Relaxed structures from a DFT study of S on O's site in BaTiO3 (P4mm)

They can include metastable forms and reference structures, such as a clean host or a free molecule. Learned potentials proposed many of the starting structures, and made any amorphous part.

A periodic cell (12 Ba, 36 O and 12 Ti atoms), relaxed in HSE06:
60
Lattice="-3.972 -7.944 -4.1134 3.972 -7.944 4.1134 -7.944 3.972 4.1134" pbc="T T T"
Ti -6.011 -5.898 -2.176
O -2.008 -11.891 -1.996
O -5.963 -7.975 -2.005
O -1.988 -7.92 -2.002
O -7.896 -5.962 -2.009
O -3.932 -5.955 -2.005
O -1.976 -3.93 -2.001
Ba -3.98 -7.928 -0.052
Ba -7.951 -3.976 -0.034
Ba -3.978 -3.963 -0.038
O -1.985 -13.895 0.129
O -5.972 -9.938 0.141
O -2 -9.929 0.141
O -9.933 -5.964 0.14
O -5.966 -5.972 0.138
O -1.989 -5.959 0.148
O -5.965 -1.989 0.125
O -1.991 -1.979 0.127
Ti -5.987 -9.892 1.935
Ti -2.049 -9.874 1.941
Ti -9.896 -6.017 1.941
Ti -5.925 -5.919 1.942
Ti -1.952 -5.905 1.947
Ti -9.958 -2.045 1.935
Ti -5.96 -1.947 1.929
Ti -1.963 -1.933 1.933
O -5.945 -11.935 2.115
O -1.973 -11.936 2.115
O -7.956 -9.931 2.11
O -3.966 -9.949 2.108
O 0.027 -9.926 2.11
O -5.974 -7.993 2.122
O -1.996 -7.987 2.125
O 1.983 -7.905 2.118
O -7.988 -5.973 2.114
O -4.014 -5.984 2.118
O -0.029 -5.963 2.113
O -5.974 -4.017 2.111
O -2.009 -4.013 2.116
O -7.933 -1.989 2.113
O -4.006 -2 2.114
O -0.05 -1.998 2.109
O -5.951 -0.012 2.107
Ba -7.966 -7.949 4.079
Ba -3.997 -7.944 4.084
Ba -0.01 -7.932 4.084
Ba -7.959 -3.978 4.064
Ba -3.99 -3.965 4.061
Ba -0.014 -3.961 4.068
Ba -7.947 -0.001 4.061
Ba -3.975 0.006 4.059
O -5.96 -9.934 4.243
O -1.995 -5.96 4.24
O -5.969 -5.959 4.253
O -5.968 -1.985 4.264
Ti -6.032 -6.016 6.057
Ti -2.057 -5.921 6.05
Ti -5.948 -2.045 6.06
O -3.932 -5.948 6.219
Ba -3.976 -3.976 8.191

A periodic cell (12 Ba, 36 O and 12 Ti atoms), relaxed in DD-RSH-CAM:
60
Lattice="-3.972 -7.944 -4.1134 3.972 -7.944 4.1134 -7.944 3.972 4.1134" pbc="T T T"
Ti -6.008 -5.894 -2.175
O -2.001 -11.888 -1.994
O -4.017 -9.936 -2.002
O -5.96 -7.987 -2.004
O -1.991 -7.919 -2.001
O -7.899 -5.968 -2.008
O -3.936 -5.956 -2
O -1.974 -3.924 -2
Ba -3.976 -7.923 -0.054
Ba -7.949 -3.977 -0.039
Ba -3.969 -3.962 -0.041
O -1.983 -13.895 0.142
O -1.995 -9.924 0.148
O -9.931 -5.965 0.149
O -5.956 -5.971 0.146
O -5.962 -1.994 0.134
O -1.989 -1.982 0.136
O -5.968 -9.939 0.151
O -1.988 -5.958 0.155
Ti -5.975 -9.895 1.938
Ti -2.033 -9.868 1.94
Ti -9.884 -6.016 1.94
Ti -5.918 -5.918 1.937
Ti -1.951 -5.896 1.947
Ti -9.955 -2.046 1.936
Ti -5.954 -1.947 1.926
Ti -1.953 -1.926 1.931
O -5.954 -11.942 2.112
O -1.974 -11.95 2.116
O -7.956 -9.935 2.109
O -3.961 -9.947 2.105
O 0.032 -9.928 2.109
O -5.969 -7.994 2.114
O -1.995 -7.993 2.117
O 1.985 -7.9 2.121
O -7.983 -5.971 2.112
O -4.016 -5.985 2.11
O -0.034 -5.962 2.116
O -5.973 -4.015 2.107
O -2.009 -4.019 2.114
O -7.936 -1.985 2.112
O -4.009 -2.005 2.107
O -5.956 -0.016 2.104
Ba -7.957 -7.949 4.074
Ba -3.993 -7.944 4.079
Ba -0.009 -7.931 4.08
Ba -7.949 -3.967 4.06
Ba -3.988 -3.966 4.059
Ba -0.014 -3.958 4.072
Ba -7.942 0.002 4.062
Ba -3.973 0 4.054
O -5.957 -9.938 4.256
O -5.965 -5.956 4.26
O -1.994 -5.959 4.251
O -5.967 -1.984 4.274
Ti -2.051 -5.925 6.045
Ti -6.022 -6.011 6.055
Ti -5.942 -2.04 6.061
O -3.929 -5.947 6.219
Ba -3.977 -3.975 8.186
